Relaxed structures from a DFT study of interstitial Ar in Si2ON2 (Cmc21)

They can include metastable forms and reference structures, such as a clean host or a free molecule. Learned potentials proposed many of the starting structures, and made any amorphous part.

A periodic cell (ArN32O16Si32), relaxed in r2SCAN:
81
Lattice="8.8846 -5.5009 0 -8.8846 -5.5009 0 0 -5.5009 -9.712" pbc="T T T"
Si -7.288 -10.225 -9.695
Si -1.593 -10.182 -9.705
Si 1.596 -10.181 -9.707
Si 7.292 -10.227 -9.694
O -4.443 -12.657 -9.495
O 4.45 -12.657 -9.493
O 0.002 -9.957 -9.466
O 0.002 -15.686 -9.39
N -2.463 -14.432 -8.959
N 2.469 -14.431 -8.961
N -6.856 -11.696 -8.929
N 6.862 -11.698 -8.928
N -2.078 -11.63 -8.908
N 2.083 -11.628 -8.908
N -2.47 -8.926 -8.944
N 2.474 -8.925 -8.946
Si -1.592 -11.799 -7.272
Si 1.598 -11.797 -7.272
Si -6.03 -9.072 -7.29
Si -2.876 -9.074 -7.28
Si 2.879 -9.071 -7.281
Si 6.034 -9.074 -7.288
Si -1.576 -6.337 -7.28
Si 1.582 -6.335 -7.281
O 0.002 -12.085 -7.091
O -4.454 -9.39 -7.057
O 4.457 -9.39 -7.059
O 0.003 -6.675 -7.063
N -2.465 -13.074 -6.52
N 2.471 -13.072 -6.52
N -6.951 -10.314 -6.541
N -1.958 -10.302 -6.503
N 1.961 -10.3 -6.504
N 6.955 -10.316 -6.54
N -2.507 -7.569 -6.522
N 2.514 -7.566 -6.521
Si -6.041 -7.416 -4.852
Si -2.9 -7.42 -4.861
Si 2.905 -7.418 -4.86
Si 6.047 -7.418 -4.852
Si -1.575 -4.667 -4.868
Si 1.58 -4.665 -4.869
Si -1.571 -10.151 -4.84
Si 1.575 -10.15 -4.84
O 0.002 -9.821 -4.599
O -4.47 -7.104 -4.611
O 4.476 -7.106 -4.61
O 0.003 -4.375 -4.613
N -1.929 -11.669 -4.095
N 1.933 -11.668 -4.095
N -6.404 -8.92 -4.098
N -2.502 -8.917 -4.088
N 2.506 -8.916 -4.09
N 6.409 -8.923 -4.096
N -2.021 -6.152 -4.124
N 2.026 -6.15 -4.123
O 0.003 -6.569 -2.452
Si -1.594 -6.301 -2.476
Si 1.601 -6.3 -2.476
Si -2.865 -9.064 -2.417
Si 2.869 -9.063 -2.419
Si -7.315 -6.319 -2.424
Si 7.318 -6.32 -2.424
Si -2.863 -3.571 -2.43
Si 2.867 -3.569 -2.431
O 0.002 -12.146 -2.172
O -4.441 -9.379 -2.176
O 4.444 -9.381 -2.176
N -1.941 -10.312 -1.663
N 1.944 -10.309 -1.664
N -6.398 -7.566 -1.674
N 6.402 -7.568 -1.675
N -2.478 -7.549 -1.677
N 2.486 -7.547 -1.677
N -1.95 -4.816 -1.669
N 1.954 -4.814 -1.671
Ar 0.004 -7.656 -0.08
Si -2.873 -7.424 -0.003
Si 2.88 -7.422 -0.003
Si -2.866 -1.944 -0.005
Si 2.872 -1.942 -0.005

A periodic cell (ArN32O16Si32, charge -4), relaxed in r2SCAN:
81
Lattice="8.8846 -5.5009 0 -8.8846 -5.5009 0 0 -5.5009 -9.712" pbc="T T T"
Si -1.631 -10.307 -9.691
Si 7.253 -10.154 -9.668
Si -2.841 -7.469 -9.707
O 0.003 -15.451 -9.483
O 4.449 -12.675 -9.528
O -0.044 -9.99 -9.495
N 2.482 -14.47 -8.977
N -6.864 -11.77 -8.999
N -2.026 -11.801 -8.974
N 1.985 -11.706 -8.993
N 2.442 -8.937 -9.034
N 6.917 -11.721 -8.944
N -2.483 -8.983 -8.949
N 6.305 -8.974 -8.929
Si 3.16 -9.094 -7.446
Si -1.561 -11.914 -7.334
Si 1.633 -11.787 -7.316
Ar -4.42 -11.56 -7.348
Si -6.039 -9.067 -7.303
Si -2.818 -9.077 -7.274
Si 1.604 -6.415 -7.35
Si -1.595 -6.299 -7.276
Si 5.627 -9.084 -7.198
O 0.047 -11.995 -7.117
O 0.004 -6.54 -7.085
O -4.433 -9.055 -7.03
N -6.871 -10.379 -6.571
N -1.978 -10.378 -6.552
N 2.177 -10.354 -6.555
N -2.347 -13.156 -6.532
N 2.39 -13.109 -6.527
N 6.73 -10.389 -6.508
N 2.456 -7.672 -6.549
N -2.354 -7.627 -6.496
O 4.723 -8.863 -5.648
Si -1.566 -10.306 -4.882
Si 1.651 -10.209 -4.925
Si 5.841 -7.654 -4.936
Si -6.031 -7.487 -4.878
Si -2.827 -7.504 -4.853
Si 2.963 -7.522 -4.902
Si 1.567 -4.772 -4.915
Si -1.634 -4.728 -4.877
O 0.039 -9.972 -4.757
O -0.02 -4.484 -4.778
O -4.431 -7.239 -4.693
O 4.417 -6.886 -4.41
N 1.908 -6.274 -4.152
N -1.965 -11.786 -4.126
N 2.004 -11.71 -4.116
N -6.441 -8.999 -4.142
N -2.435 -9.013 -4.109
N 2.449 -8.96 -4.074
N -1.983 -6.235 -4.074
N 6.569 -8.954 -3.987
Si 1.535 -6.386 -2.481
Si 7.322 -6.388 -2.472
Si 2.854 -3.643 -2.464
Si -2.868 -9.17 -2.438
Si 2.867 -9.117 -2.436
Si -7.259 -6.393 -2.438
Si -1.641 -6.427 -2.394
Si -2.819 -3.623 -2.401
O -4.456 -9.546 -2.313
O 4.459 -9.335 -2.25
O 0.033 -12.186 -2.24
O -0.038 -6.724 -2.214
N -1.945 -10.397 -1.662
N 1.959 -10.368 -1.687
N -2.546 -7.681 -1.684
N -6.34 -7.641 -1.736
N 2.457 -7.613 -1.685
N -1.971 -4.905 -1.651
N 1.899 -4.876 -1.722
N 6.455 -7.628 -1.638
O -4.429 -6.164 -0.5
Si -5.606 -7.385 -0.088
Si 2.862 -7.462 -0.031
Si -3.288 -7.432 -0.036
Si -7.295 -4.774 -0.004
Si 1.563 -4.67 -0.026

A periodic cell (ArN32O16Si32, charge -3, atomic moments summing to 0.3 μB), relaxed in r2SCAN:
81
Lattice="8.8846 -5.5009 0 -8.8846 -5.5009 0 0 -5.5009 -9.712" pbc="T T T"
Si -1.56 -10.259 -9.703
Si 7.234 -10.206 -9.706
Si -2.851 -7.479 -9.707
O -0.039 -15.407 -9.51
O 4.448 -12.699 -9.489
O 0.019 -9.913 -9.513
N 2.477 -14.481 -8.977
N -6.948 -11.751 -8.994
N -1.925 -11.774 -8.977
N 1.976 -11.713 -8.994
N 6.925 -11.734 -8.957
N -2.477 -8.997 -8.955
N 2.54 -8.973 -9.043
N 6.283 -9.006 -8.974
Ar -4.426 -11.521 -7.471
Si 3.289 -9.111 -7.394
Si -1.553 -11.913 -7.286
Si 1.638 -11.761 -7.304
Si -6.037 -9.051 -7.296
Si -2.821 -9.064 -7.273
Si 1.588 -6.406 -7.297
Si -1.608 -6.275 -7.274
Si 5.53 -9.11 -7.207
O 0.053 -12.006 -7.092
O -0.011 -6.527 -7.076
O -4.432 -9.042 -7.019
N -2.387 -13.161 -6.551
N -6.873 -10.362 -6.572
N -1.982 -10.369 -6.56
N 2.136 -10.313 -6.557
N 2.401 -13.087 -6.533
N 6.759 -10.349 -6.518
N 2.452 -7.661 -6.546
N -2.362 -7.609 -6.506
O 4.669 -8.877 -5.612
Si 5.807 -7.639 -4.957
Si -1.586 -10.291 -4.886
Si 1.621 -10.176 -4.932
Si -6.02 -7.452 -4.891
Si -2.831 -7.47 -4.868
Si 2.978 -7.514 -4.916
Si -1.609 -4.694 -4.896
Si 1.581 -4.75 -4.912
O 0.011 -9.954 -4.723
O -4.427 -7.177 -4.67
O 0.001 -4.441 -4.746
O 4.413 -6.859 -4.408
N -2.002 -11.774 -4.15
N -6.41 -8.973 -4.153
N 1.939 -6.25 -4.16
N 1.981 -11.692 -4.129
N -2.461 -8.991 -4.127
N 2.435 -8.94 -4.07
N -1.952 -6.215 -4.093
N 6.547 -8.94 -4.002
Si -2.851 -9.135 -2.462
Si 1.604 -6.377 -2.496
Si 7.257 -6.392 -2.5
Si -7.343 -6.35 -2.481
Si 2.849 -3.609 -2.484
Si 2.867 -9.121 -2.445
Si -1.552 -6.38 -2.439
Si -2.835 -3.631 -2.417
O -0.032 -12.15 -2.255
O -4.449 -9.365 -2.254
O 4.451 -9.443 -2.223
O 0.03 -6.668 -2.211
N -1.998 -10.403 -1.686
N 1.946 -10.365 -1.681
N -2.39 -7.666 -1.698
N -6.488 -7.629 -1.74
N 2.501 -7.612 -1.686
N 1.969 -4.874 -1.725
N 6.404 -7.631 -1.649
N -1.963 -4.899 -1.648
O -4.441 -7.088 -0.158
Si 2.865 -1.981 -0.084
Si -2.867 -7.52 -0.038
Si 2.869 -7.469 -0.022
Si -7.345 -4.735 -0.012
Si 1.612 -4.702 -0.04

A periodic cell (ArN32O16Si32, charge -1, atomic moments summing to 0.5 μB), relaxed in r2SCAN:
81
Lattice="8.8846 -5.5009 0 -8.8846 -5.5009 0 0 -5.5009 -9.712" pbc="T T T"
Si -7.292 -10.247 -9.7
Si -1.583 -10.246 -9.701
O 0.012 -15.424 -9.458
O 4.446 -12.647 -9.491
O -0.003 -9.921 -9.464
N 2.496 -14.471 -8.952
N -2.505 -14.437 -8.968
N -6.893 -11.756 -8.969
N -1.98 -11.755 -8.968
N 1.975 -11.704 -8.963
N 6.917 -11.703 -8.963
N -2.487 -8.969 -8.952
N 2.513 -8.938 -8.966
Ar -4.438 -11.644 -7.352
Si -1.56 -11.878 -7.315
Si 1.585 -11.839 -7.299
Si -6.034 -9.067 -7.276
Si -2.841 -9.066 -7.277
Si 2.858 -9.096 -7.3
Si 6.035 -9.095 -7.3
Si 1.569 -6.377 -7.315
Si -1.576 -6.338 -7.299
O 0.015 -12.118 -7.081
O -0.006 -6.616 -7.081
O 4.446 -9.326 -7.012
O -4.438 -9.132 -6.985
N -2.356 -13.157 -6.481
N 2.418 -13.099 -6.508
N -6.9 -10.367 -6.54
N -1.974 -10.366 -6.54
N 1.99 -10.364 -6.523
N 6.903 -10.363 -6.524
N 2.364 -7.657 -6.481
N -2.408 -7.598 -6.509
Si -1.581 -10.225 -4.872
Si 1.58 -10.223 -4.86
Si -6.02 -7.461 -4.859
Si -2.855 -7.46 -4.859
Si -1.57 -4.721 -4.861
Si 1.59 -4.724 -4.872
Si 2.847 -7.493 -4.848
Si 6.046 -7.493 -4.848
O 4.447 -7.209 -4.663
O -4.437 -7.135 -4.659
O 0.012 -4.411 -4.651
O -0.002 -9.913 -4.649
N -1.963 -11.721 -4.091
N 1.954 -11.723 -4.094
N -6.383 -8.98 -4.118
N -2.491 -8.979 -4.119
N 2.477 -8.985 -4.077
N 6.417 -8.985 -4.077
N -1.944 -6.221 -4.095
N 1.972 -6.22 -4.091
Si -2.863 -9.13 -2.443
Si 2.865 -9.132 -2.413
Si -7.294 -6.388 -2.419
Si -1.581 -6.388 -2.42
Si 1.574 -6.368 -2.423
Si 7.319 -6.368 -2.423
Si -2.858 -3.63 -2.414
Si 2.872 -3.63 -2.442
O 0.007 -12.195 -2.202
O -4.438 -9.49 -2.24
O 4.446 -9.409 -2.2
O 0.002 -6.693 -2.202
N -1.938 -10.364 -1.676
N 1.952 -10.375 -1.665
N -6.395 -7.646 -1.698
N -2.479 -7.646 -1.699
N 2.486 -7.618 -1.669
N 6.406 -7.617 -1.669
N -1.945 -4.873 -1.665
N 1.948 -4.864 -1.676
O -4.436 -6.398 -0.364
Si -5.779 -7.398 -0.072
Si -3.094 -7.396 -0.073
Si 2.87 -7.462 -0.004
Si 1.59 -4.677 0
Si 7.304 -4.676 0
Si -2.862 -1.96 -0.004

A periodic cell (ArN32O16Si32, charge -2), relaxed in r2SCAN:
81
Lattice="8.8846 -5.5009 0 -8.8846 -5.5009 0 0 -5.5009 -9.712" pbc="T T T"
Si -2.839 -12.904 -9.688
Si 2.842 -12.9 -9.684
Si -7.286 -10.239 -9.685
Si -1.595 -10.223 -9.694
Si 1.591 -10.221 -9.693
Si 7.284 -10.24 -9.687
Si -2.884 -7.47 -9.711
Si 2.883 -7.47 -9.709
O -4.431 -12.687 -9.512
O 4.433 -12.679 -9.508
O -0.001 -9.895 -9.548
O -0.001 -15.722 -9.383
N -2.459 -14.445 -8.962
N 2.457 -14.443 -8.962
N -2.485 -8.95 -8.953
N -6.84 -11.711 -8.932
N -2.018 -11.656 -8.897
N 2.022 -11.651 -8.895
N 6.845 -11.713 -8.934
N 2.476 -8.946 -8.95
Si -2.862 -9.125 -7.28
Si 2.854 -9.128 -7.278
Si -6.058 -9.04 -7.285
Si 6.052 -9.042 -7.284
Si -1.588 -6.356 -7.289
Si 1.589 -6.355 -7.287
Si -1.163 -11.841 -7.186
Si 1.157 -11.841 -7.188
O 4.461 -9.356 -7.054
O 0 -6.673 -7.094
O -4.468 -9.349 -7.046
N -2.344 -13.08 -6.539
N 2.33 -13.081 -6.534
N -6.938 -10.337 -6.545
N -1.892 -10.31 -6.532
N 1.886 -10.313 -6.524
N 6.937 -10.337 -6.548
N -2.495 -7.594 -6.536
N 2.493 -7.595 -6.532
O -0.014 -11.932 -5.836
Si -1.508 -10.192 -4.866
Si 1.517 -10.179 -4.857
Si -2.914 -7.457 -4.883
Si 2.913 -7.453 -4.88
Si -6.098 -7.415 -4.895
Si 6.094 -7.418 -4.896
Si -1.589 -4.691 -4.88
Si 1.587 -4.688 -4.877
O -4.498 -7.169 -4.703
O 4.496 -7.171 -4.701
O -0.001 -4.459 -4.632
O 0.002 -9.716 -4.441
N -2.014 -11.642 -4.055
N 2.008 -11.639 -4.054
N -6.445 -8.918 -4.097
N -2.495 -8.938 -4.108
N 2.497 -8.932 -4.1
N 6.441 -8.923 -4.098
N -2.063 -6.167 -4.127
N 2.064 -6.163 -4.125
O 0.001 -6.536 -2.479
Si -1.607 -6.308 -2.484
Si 1.607 -6.306 -2.482
Si -2.858 -9.069 -2.438
Si 2.858 -9.066 -2.43
Si -7.306 -6.319 -2.424
Si 7.3 -6.319 -2.425
Si -2.859 -3.574 -2.438
Si 2.857 -3.571 -2.437
O -0.002 -12.14 -2.205
O -4.444 -9.374 -2.209
O 4.442 -9.378 -2.204
N -1.945 -10.313 -1.653
N 1.943 -10.313 -1.65
N -6.408 -7.575 -1.663
N -2.48 -7.558 -1.682
N 2.482 -7.554 -1.678
N 6.404 -7.578 -1.665
N -1.971 -4.829 -1.675
N 1.969 -4.827 -1.674
Ar 0.001 -7.745 -0.208

A periodic cell (ArN32O16Si32, charge -2), relaxed in r2SCAN:
81
Lattice="8.8846 -5.5009 0 -8.8846 -5.5009 0 0 -5.5009 -9.712" pbc="T T T"
Si -2.905 -12.924 -9.711
Si 2.829 -12.925 -9.71
Si -1.626 -10.151 -9.696
Si 1.551 -10.15 -9.698
O -0.039 -15.383 -9.485
O -4.489 -12.613 -9.504
O 4.411 -12.614 -9.492
O -0.037 -9.851 -9.478
N -2.499 -14.415 -8.931
N 2.42 -14.413 -8.931
N -6.966 -11.673 -8.903
N -2.005 -11.666 -8.945
N 1.926 -11.667 -8.948
N 6.889 -11.671 -8.902
N -2.524 -8.901 -8.929
N 2.451 -8.9 -8.931
Si -1.628 -11.807 -7.277
Si 1.548 -11.806 -7.279
Si -6.088 -9.057 -7.268
Si -2.932 -9.053 -7.275
Si 2.854 -9.056 -7.275
Si 6.009 -9.06 -7.267
Si -1.616 -6.325 -7.248
Si 1.54 -6.324 -7.249
O -0.04 -12.074 -7.064
O -4.509 -9.352 -7.049
O 4.43 -9.359 -7.046
O -0.038 -6.647 -7
N -2.501 -13.066 -6.503
N 2.42 -13.064 -6.503
N -6.964 -10.319 -6.498
N -2.077 -10.328 -6.528
N 1.994 -10.328 -6.528
N 6.889 -10.32 -6.498
N -2.538 -7.565 -6.486
N 2.466 -7.564 -6.491
Si -1.627 -10.187 -4.87
Si 1.546 -10.185 -4.868
O -0.04 -9.824 -4.912
Si -6.115 -7.391 -4.814
Si -2.939 -7.432 -4.814
Si 2.862 -7.435 -4.817
Si 6.037 -7.393 -4.812
Si -1.619 -4.674 -4.828
Si 1.546 -4.674 -4.828
O -4.516 -7.094 -4.608
O 4.438 -7.099 -4.604
O -0.036 -4.435 -4.646
N -1.918 -11.666 -4.088
N 1.836 -11.668 -4.086
N -6.439 -8.925 -4.085
N -2.548 -8.947 -4.085
N 2.472 -8.948 -4.085
N 6.368 -8.925 -4.085
N -2.01 -6.182 -4.067
N 1.936 -6.184 -4.069
O -0.045 -2.197 -2.812
Ar -0.031 -8.801 -2.516
Si -2.914 -9.12 -2.393
Si 2.842 -9.122 -2.393
Si -7.774 -6.457 -2.437
Si 7.691 -6.464 -2.439
Si -1.64 -6.268 -2.39
Si 1.569 -6.269 -2.392
Si -2.862 -3.498 -2.4
Si 2.788 -3.496 -2.399
O 4.439 -9.252 -2.19
O -4.512 -9.235 -2.176
O -0.035 -6.293 -2.125
N -2.485 -7.573 -1.655
N 2.418 -7.572 -1.658
N -2.109 -10.397 -1.626
N 2.037 -10.394 -1.62
N -6.562 -7.542 -1.641
N 6.472 -7.544 -1.636
N -2.085 -4.808 -1.621
N 2.014 -4.808 -1.622
Si -7.332 -4.694 -0.018
Si 7.254 -4.694 -0.019
Si -2.879 -1.89 -0.017
Si 2.8 -1.89 -0.022

A periodic cell (ArN32O16Si32, charge -2), relaxed in r2SCAN:
81
Lattice="8.8846 -5.5009 0 -8.8846 -5.5009 0 0 -5.5009 -9.712" pbc="T T T"
Si -5.613 -12.889 -9.662
Si -3.302 -12.892 -9.654
O -0.015 -15.437 -9.496
O 4.428 -12.639 -9.54
O -0.014 -9.934 -9.499
N -2.572 -14.44 -9.012
N 2.405 -14.4 -9.014
N -6.787 -11.671 -8.986
N -2.121 -11.674 -8.986
N 1.959 -11.667 -9
N 6.901 -11.673 -9.002
N -2.438 -8.905 -9.015
N 2.541 -8.931 -9.011
O -4.45 -12.881 -8.272
Si -6.066 -9.036 -7.364
Si -2.851 -9.039 -7.366
Si -1.658 -11.833 -7.348
Si 1.536 -11.792 -7.342
O -4.459 -9.218 -7.294
Si 5.918 -9.05 -7.345
Si 2.936 -9.048 -7.344
Si -1.564 -6.296 -7.343
Si 1.629 -6.331 -7.349
O -0.054 -12.087 -7.167
O 0.025 -6.592 -7.167
O 4.426 -9.574 -6.91
N 2.409 -13.064 -6.561
N -6.915 -10.308 -6.57
N -2.006 -10.311 -6.568
N 1.936 -10.303 -6.582
N 6.918 -10.307 -6.583
N -2.437 -7.567 -6.56
N -2.454 -13.107 -6.512
N 2.431 -7.599 -6.512
Ar -4.458 -10.451 -5.005
Si -1.586 -10.189 -4.898
Si 1.568 -10.202 -4.912
Si 2.824 -7.494 -4.867
Si 6.03 -7.499 -4.868
Si -6.064 -7.437 -4.893
Si -2.849 -7.44 -4.893
Si -1.598 -4.704 -4.912
Si 1.555 -4.684 -4.9
O -0.012 -9.94 -4.694
O -4.457 -7.231 -4.718
O -0.019 -4.436 -4.691
O 4.428 -7.446 -4.578
N -1.999 -11.691 -4.131
N 1.973 -11.676 -4.119
N 2.386 -8.953 -4.094
N 6.464 -8.959 -4.094
N -6.529 -8.893 -4.1
N -2.389 -8.898 -4.099
N -1.999 -6.179 -4.121
N 1.968 -6.186 -4.13
Si 2.837 -9.091 -2.454
Si 1.557 -6.314 -2.463
Si 7.296 -6.317 -2.465
Si -2.869 -3.593 -2.454
Si -2.865 -9.034 -2.438
Si -7.293 -6.356 -2.431
Si -1.623 -6.36 -2.43
Si 2.833 -3.529 -2.439
O -0.012 -12.132 -2.256
O -4.459 -9.393 -2.318
O -0.018 -6.63 -2.254
O 4.426 -9.395 -2.245
N -1.976 -10.323 -1.704
N 1.932 -10.326 -1.697
N -6.4 -7.568 -1.664
N -2.517 -7.571 -1.664
N 2.477 -7.566 -1.719
N 6.379 -7.569 -1.72
N -1.965 -4.829 -1.698
N 1.945 -4.818 -1.705
Si 2.841 -7.415 -0.05
Si -2.87 -1.918 -0.05
Si -7.312 -4.721 -0.028
Si -1.602 -4.724 -0.03
Si 1.589 -4.638 -0.029
Si 7.268 -4.642 -0.029

A periodic cell (ArN64O32Si64, charge -2), relaxed in r2SCAN:
161
Lattice="-8.8846 0 9.712 8.8846 0 9.712 -8.8846 11.0019 0" pbc="T T T"
N -6.395 7.565 0.751
Si -2.845 1.937 2.378
Si -1.57 4.67 2.429
Si -6.024 7.429 2.424
Si -7.337 10.174 2.42
O -8.92 9.893 2.599
O -4.442 7.14 2.659
N -1.955 0.694 3.179
N 1.957 0.671 3.184
N -2.49 3.428 3.187
N -6.918 6.172 3.183
N -6.427 8.925 3.182
Ar -4.442 0.551 4.759
Si -1.541 0.815 4.849
Si 1.604 0.805 4.863
Si -6.04 3.558 4.865
Si -2.844 3.558 4.865
Si -7.271 6.33 4.862
Si -1.614 6.331 4.862
Si -11.726 9.008 4.883
Si -6.018 9.076 4.854
O -4.441 9.424 5.024
O 0.029 1.115 5.081
O -4.442 3.765 5.097
O -8.847 6.62 5.09
N 2.516 2.064 5.602
N -6.893 4.833 5.625
N -1.992 4.833 5.625
N -6.359 7.569 5.608
N -2.526 7.569 5.608
N -10.846 10.313 5.62
N -6.932 10.307 5.62
N -6.52 2.104 5.657
N -2.363 2.104 5.657
Si -6.039 1.941 7.296
Si -2.845 1.941 7.295
Si 2.865 1.92 7.283
Si -7.292 4.695 7.297
Si -1.593 4.695 7.297
Si 1.555 4.671 7.274
Si -11.743 7.403 7.292
Si -6.004 7.458 7.309
Si -2.881 7.458 7.309
Si -7.278 10.133 7.318
Si -1.606 10.134 7.318
Si -10.452 10.169 7.288
O -4.442 1.64 7.475
O 4.443 1.629 7.538
O -8.867 4.345 7.509
O -0.018 4.345 7.508
O -4.442 7.041 7.5
O -8.882 9.866 7.525
N 1.943 0.682 8.022
N 2.491 3.441 8.021
N -6.941 6.197 8.041
N -1.943 6.197 8.041
N -11.386 8.924 8.041
N -6.924 0.674 8.051
N -1.961 0.674 8.051
N -6.379 3.445 8.059
N -2.505 3.445 8.059
N -10.814 6.171 8.053
N 1.931 6.171 8.053
N -6.37 8.927 8.063
N -2.514 8.927 8.063
Si -7.322 0.814 9.717
Si -1.563 0.814 9.716
Si 1.605 0.778 9.703
Si 7.279 0.778 9.703
Si -11.742 3.587 9.693
Si -6.023 3.587 9.731
Si -2.861 3.587 9.731
Si 2.858 3.587 9.693
Si -10.426 6.33 9.719
Si 1.542 6.33 9.719
Si -7.266 6.381 9.724
Si -1.618 6.381 9.724
Si -14.902 9.071 9.711
Si -11.752 9.071 9.711
Si -5.589 9.118 9.806
Si -3.295 9.118 9.806
O 4.442 3.899 9.922
O -8.9 1.071 9.955
O 0.016 1.07 9.955
O -4.442 3.865 9.99
O -8.861 6.669 9.974
O -0.023 6.668 9.973
O -13.327 9.378 9.957
N 2.433 2.102 10.439
N 6.451 2.102 10.439
N -6.415 2.07 10.472
N -2.47 2.07 10.472
N -10.825 4.827 10.469
N -6.947 4.83 10.464
N -1.938 4.83 10.464
N 1.94 4.827 10.469
N -11.374 7.565 10.463
N -6.294 7.564 10.458
N -2.59 7.564 10.459
N -15.804 10.316 10.469
N -10.85 10.317 10.469
N -6.802 10.324 10.457
N -2.083 10.324 10.457
O -4.442 9.232 11.163
Si -6.022 1.926 12.14
Si -2.862 1.926 12.14
Si 2.844 1.937 12.09
Si -7.306 4.699 12.136
Si -1.579 4.7 12.136
Si 1.57 4.67 12.141
Si -11.744 7.429 12.136
Si -5.948 7.451 12.132
Si -2.938 7.452 12.131
Si -10.432 10.175 12.131
Si -7.246 10.166 12.103
Si -1.639 10.166 12.104
O 4.442 1.703 12.151
O -8.85 9.893 12.31
O -4.442 1.607 12.362
O -8.882 4.351 12.384
O -0.003 4.351 12.383
O -4.443 6.97 12.558
N -1.957 0.672 12.896
N 1.955 0.694 12.891
N -6.389 3.438 12.892
N -2.495 3.438 12.892
N 2.49 3.428 12.899
N -10.85 6.172 12.895
N -6.954 6.204 12.883
N -1.931 6.204 12.883
N -11.341 8.925 12.894
N -6.442 8.904 12.951
N -2.443 8.904 12.951
Si -7.348 6.316 14.547
Si -1.537 6.317 14.547
Si -1.603 0.806 14.575
Si 1.541 0.815 14.561
Si -6.015 3.582 14.564
Si -2.869 3.582 14.564
Si -6.044 9.007 14.595
Si -11.75 9.076 14.567
O -0.029 1.116 14.793
O -4.442 3.917 14.815
O -8.922 6.619 14.803
O -4.443 9.061 14.908
N -2.516 2.064 15.314
N -6.962 4.809 15.312
N -1.923 4.809 15.312
N -10.836 10.308 15.332
N -6.924 10.313 15.332
N -6.479 7.539 15.366
N -2.405 7.539 15.366
Si -2.865 1.92 16.995
Si -1.554 4.672 16.986
Si -6.026 7.403 17.004
Si -7.318 10.169 17
O -4.442 7.074 17.226
O -8.887 9.866 17.238
N -1.942 0.683 17.734
N -2.49 3.441 17.733
N -6.382 8.925 17.752

A periodic cell (ArN32O16Si32, charge -4), relaxed in r2SCAN:
81
Lattice="8.8846 -5.5009 0 -8.8846 -5.5009 0 0 -5.5009 -9.712" pbc="T T T"
O 4.427 -12.641 -9.557
O 0.018 -15.481 -9.521
O -0.047 -9.978 -9.518
N -2.458 -14.392 -8.975
N 2.398 -14.391 -9.012
N -6.769 -11.701 -8.968
N -2.146 -11.699 -8.965
N 1.962 -11.657 -8.985
N 6.892 -11.656 -8.984
N -2.428 -8.889 -9.01
N 2.432 -8.893 -8.977
O 4.432 -7.854 -7.937
Si -1.651 -11.839 -7.351
Si -6.076 -9.02 -7.362
Si -2.84 -9.02 -7.361
Si 3.097 -8.94 -7.379
Si 5.763 -8.94 -7.378
Si 1.621 -6.339 -7.354
Si 1.549 -11.741 -7.318
O -4.458 -9.17 -7.335
Si -1.578 -6.241 -7.317
O -0.038 -12.082 -7.145
O 0.008 -6.586 -7.146
O 4.429 -9.804 -6.774
N 2.417 -13.044 -6.559
N -6.937 -10.289 -6.573
N -1.979 -10.288 -6.57
N 1.931 -10.247 -6.595
N 6.927 -10.247 -6.594
N -2.448 -7.542 -6.558
N -2.428 -13.077 -6.454
N 2.403 -7.575 -6.456
Ar -4.459 -10.536 -5.197
Si -1.585 -10.162 -4.893
Si 1.576 -10.172 -4.944
Si -6.066 -7.433 -4.888
Si -2.85 -7.432 -4.887
Si -1.606 -4.672 -4.942
Si 1.554 -4.664 -4.895
Si 2.82 -7.477 -4.838
Si 6.037 -7.477 -4.837
O -0.007 -9.938 -4.674
O -4.458 -7.223 -4.701
O -0.023 -4.439 -4.672
O 4.428 -7.459 -4.524
N -2.004 -11.658 -4.102
N 1.978 -11.648 -4.137
N -6.538 -8.881 -4.106
N -2.378 -8.88 -4.102
N 2.37 -8.936 -4.069
N 6.487 -8.935 -4.067
N 1.974 -6.158 -4.103
N -2.011 -6.146 -4.136
O -4.459 -9.632 -2.692
Si -7.276 -6.325 -2.458
Si -1.64 -6.326 -2.457
Si -2.945 -9.064 -2.422
Si 2.832 -9.07 -2.439
Si 1.545 -6.285 -2.445
Si 7.307 -6.283 -2.444
Si -2.861 -3.569 -2.437
Si 2.911 -3.565 -2.425
O 0.006 -12.114 -2.256
O -0.038 -6.621 -2.261
O 4.428 -9.34 -2.242
N -6.336 -7.546 -1.758
N -2.582 -7.543 -1.755
N -1.966 -10.297 -1.68
N 1.956 -10.322 -1.688
N 2.454 -7.549 -1.704
N 6.4 -7.549 -1.703
N -1.984 -4.821 -1.686
N 1.93 -4.796 -1.682
Si -5.545 -7.537 -0.132
Si -3.37 -7.533 -0.123
Si 2.831 -7.403 -0.037
Si -7.271 -4.763 -0.003
Si -1.643 -4.762 0
Si 1.565 -4.623 0.001
Si 7.29 -4.623 0.001
Si -2.861 -1.901 -0.036
